Relaxed structures: Ba2Ga3Sn

One point defect at a time was put into Ba2Ga3Sn: Sn-on-Ga antisite (next to 2 Ga and 1 Sn); Ba vacancy (next to 10 Ga and 2 Sn). The perfect cell has 24 atoms. Its lattice was held, and the atoms relaxed.

Ba2Ga3Sn (Pmm2), relaxed in r2SCAN+SOC:
{"group": "Pmm2", "cell": {"a": 4.505, "b": 5.171, "c": 7.816}, "sites": [["Ba", "1a", 0, 0, 0.0003], ["Ba", "1c", 0.5, 0, 0.4954], ["Ga", "1b", 0, 0.5, 0.3261], ["Ga", "1b", 0, 0.5, 0.6455], ["Ga", "1d", 0.5, 0.5, 0.1803], ["Sn", "1d", 0.5, 0.5, 0.8325]]}

A neutral Sn-on-Ga antisite (next to 2 Ga and 1 Sn) in Ba2Ga3Sn (Pmm2), 24-atom cell, relaxed in r2SCAN:
{"group": "Fmm2", "cell": {"a": 10.346, "b": 18.015, "c": 15.639}, "sites": [["Ba", "8b", 0.25, 0.25, 0.3759], ["Ba", "8d", 0.2487, 0, 0.378], ["Ba", "16e", 0.2499, 0.1248, 0.1251], ["Ga", "4a", 0, 0, 0.0348], ["Ga", "8c", 0, 0.1243, 0.9625], ["Ga", "8c", 0, 0.1251, 0.2999], ["Ga", "8c", 0, 0.1269, 0.8041], ["Ga", "8c", 0, 0.1327, 0.457], ["Ga", "8c", 0, 0.2479, 0.0355], ["Sn", "4a", 0, 0, 0.2081], ["Sn", "4a", 0, 0, 0.5358], ["Sn", "4a", 0, 0, 0.718], ["Sn", "8c", 0, 0.2496, 0.7083]]}

A neutral Sn-on-Ga antisite (next to 2 Ga and 1 Sn) in Ba2Ga3Sn (Pmm2), 24-atom cell, relaxed in PBEsol:
{"group": "Fmm2", "cell": {"a": 10.102, "b": 17.907, "c": 15.53}, "sites": [["Ba", "8b", 0.25, 0.25, 0.3762], ["Ba", "8d", 0.249, 0, 0.3779], ["Ba", "16e", 0.2499, 0.1249, 0.1251], ["Ga", "4a", 0, 0, 0.0349], ["Ga", "8c", 0, 0.1243, 0.9626], ["Ga", "8c", 0, 0.125, 0.2997], ["Ga", "8c", 0, 0.1269, 0.8039], ["Ga", "8c", 0, 0.1325, 0.4574], ["Ga", "8c", 0, 0.2478, 0.0358], ["Sn", "4a", 0, 0, 0.2079], ["Sn", "4a", 0, 0, 0.5357], ["Sn", "4a", 0, 0, 0.7175], ["Sn", "8c", 0, 0.2497, 0.7082]]}

A neutral Ba vacancy (next to 10 Ga and 2 Sn) in Ba2Ga3Sn (Pmm2), 24-atom cell, relaxed in r2SCAN:
{"group": "Fmm2", "cell": {"a": 10.346, "b": 18.015, "c": 15.639}, "sites": [["Ba", "4a", 0, 0, 0.1276], ["Ba", "8c", 0, 0.1235, 0.8665], ["Ba", "8c", 0, 0.1237, 0.381], ["Ba", "8c", 0, 0.243, 0.628], ["Ga", "8b", 0.25, 0.25, 0.285], ["Ga", "8d", 0.2439, 0, 0.2841], ["Ga", "16e", 0.2403, 0.1253, 0.212], ["Ga", "16e", 0.2425, 0.1243, 0.0526], ["Sn", "8b", 0.25, 0.25, 0.4594], ["Sn", "8d", 0.2449, 0, 0.959]]}

A neutral Ba vacancy (next to 10 Ga and 2 Sn) in Ba2Ga3Sn (Pmm2), 24-atom cell, relaxed in PBEsol:
{"group": "Fmm2", "cell": {"a": 10.102, "b": 17.907, "c": 15.53}, "sites": [["Ba", "4a", 0, 0, 0.1282], ["Ba", "8c", 0, 0.1239, 0.8669], ["Ba", "8c", 0, 0.1239, 0.3808], ["Ba", "8c", 0, 0.2421, 0.6279], ["Ga", "8b", 0.25, 0.25, 0.2852], ["Ga", "8d", 0.2439, 0, 0.2844], ["Ga", "16e", 0.2379, 0.1247, 0.0522], ["Ga", "16e", 0.2382, 0.1255, 0.2123], ["Sn", "8b", 0.25, 0.25, 0.459], ["Sn", "8d", 0.245, 0, 0.9589]]}

A neutral Ba vacancy (next to 10 Ga and 2 Sn) in Ba2Ga3Sn (Pmm2), 24-atom cell, relaxed in r2SCAN+SOC:
{"group": "Fmm2", "cell": {"a": 10.342, "b": 18.021, "c": 15.632}, "sites": [["Ba", "4a", 0, 0, 0.1277], ["Ba", "8c", 0, 0.1236, 0.8668], ["Ba", "8c", 0, 0.1237, 0.3809], ["Ba", "8c", 0, 0.243, 0.628], ["Ga", "8b", 0.25, 0.25, 0.285], ["Ga", "8d", 0.2456, 0, 0.2839], ["Ga", "16e", 0.2404, 0.1253, 0.212], ["Ga", "16e", 0.2429, 0.1243, 0.0527], ["Sn", "8b", 0.25, 0.25, 0.4594], ["Sn", "8d", 0.2452, 0, 0.9589]]}
